Computed properties of Hf3Nb3Sn2 (R32)

Hf3Nb3Sn2 was derived from Ta3Sn (Pm-3n) by replacing Ta by Hf, then making a 1 + 1 superlattice of Hf and Nb (111) planes.

r2SCAN: meta-GGA DFT (our DFT code), gave the structure
HSE06: hybrid DFT (our DFT code), relaxed for itself
PBEsol: plane-wave DFT (our DFT code), relaxed for itself
PET-OMat-S: machine-learned potential, relaxed for itself

Computing times, on virtual CPUs of a shared AMD EPYC server
Method | k-points | One run
r2SCAN (our DFT code) | 8×8×8 | 2.2 min on 1 CPU
r2SCAN (GPAW) | 8×8×8 | not given
PBEsol (our DFT code) | 8×8×8 | 70 s on 1 CPU
r2SCAN-L (VASP) | 8×8×8 | not given
r2SCAN+D3(BJ)-ATM (our DFT code) | 8×8×8 | 2.4 min on 1 CPU
HSE06 (our DFT code) | 8×8×8 | 74 s on 16 CPUs
HSEsol (our DFT code) | 8×8×8 | 78 s on 16 CPUs
PET-OMat-S | n/a | under 1 s on 1 CPU
PBEsol+DMFT (w2dynamics) | 6×6×6 | not given
One run is the wall time to compute the 8-atom cell from scratch, at fixed geometry with those k-points, plus any analysis of its bands, orbitals and charges, which differs between methods. DMFT's k-points and times are for primitive cells, which can have fewer atoms, and one run covers its bands and all the iterations of its loop.

HSE06 tends to make a metal's bands too wide and its moments too large, so a GGA is often nearer to measurement. The density of states is a broadened average over interpolated bands, and can be 20% or more from the value at the Fermi level itself.

Trigonal, R32 (No. 155, hexagonal axes), with a = 7.667 Å, c = 9.465 Å
Sn 6c (0, 0, 0.249)
Nb 9d (0, 0.7555, 0)
Hf 9e (0, 0.2544, 1/2)

Property | r2SCAN | HSE06 | PBEsol | PET-OMat-S
Formation energy (eV/atom) | −0.214 | −0.209 | −0.224 | −0.190
Volume per atom (Å³) | 20.08 | 20.13 | 19.54 | 20.33
Bulk modulus (GPa) | n/a | n/a | n/a | 124
Density of states within 0.4 eV of E_F (states/eV per atom) | 1.18 | 0.89 | 1.25 | n/a

It has no band gap in r2SCAN, and the states at the Fermi level are mainly Nb d and Hf d. It has none in HSE06 or HSEsol either. Dynamical mean-field theory (PBEsol+DMFT in w2dynamics; U = 3 eV and J = 0.48 eV on Nb d) describes the paramagnet at 600 K. Such results depend on U and J. The paramagnet is a Fermi liquid. It has a mass enhancement of 1.1 and no large unscreened d moment.

At 0 K, PET-OMat-S finds no imaginary vibration in a supercell of 64 atoms.